Ti2Ta2Si3Ge (Pmm2)

The starting structure is that of TiSi (Pmm2), with 1/4 of the Si replaced by Ge and 1/2 of the Ti replaced by Ta in one ordered arrangement.

The geometry is from PBEsol (VASP, 500 eV cutoff) under symmetry constraints. Values from the machine-learned potential MACE-MPA-0 follow a separate relaxation.

Computing times, on virtual CPUs of a shared server
Method | k-points | One run
PBEsol (VASP) | 9×11×5 | 4.4 min on 2 CPUs
r2SCAN (VASP) | 9×11×5 | 3.4 min on 6 CPUs
MACE-MPA-0 | n/a | under 1 s on 1 CPU
One run is the wall time to compute the 8-atom cell from scratch, at fixed geometry with those k-points, plus any analysis of its bands, orbitals and charges, which differs between methods.

The density of states is a broadened average over interpolated bands, and can be 20% or more from the value at the Fermi level itself.

Property | Method and value
Formation energy (eV/atom) | PBEsol gives −0.428, MACE-MPA-0 gives −0.370
Volume per atom (Å³) | PBEsol gives 15.29, MACE-MPA-0 gives 15.85
Bulk modulus (GPa) | MACE-MPA-0 gives 136
Density of states at E_F (states/eV per atom) | PBEsol gives 0.50

It has no band gap in PBEsol, and the states at the Fermi level are mainly Ti d and Ta d.

At 0 K, MACE-MPA-0 finds no imaginary vibration in a supercell of 64 atoms.

The crystal is orthorhombic (Pmm2). Its primitive cell in extended XYZ format, in Å:
8
Lattice="0 0 4.6196 3.4665 0 0 0 7.6408 0" pbc="T T T"
Si 0 1.91 1.668
Si 1.733 5.731 4.169
Si 1.733 1.91 4.355
Ti 0 3.902 4.551
Ti 0 7.559 4.551
Ge 0 5.731 2.002
Ta 1.733 3.687 2.274
Ta 1.733 0.133 2.274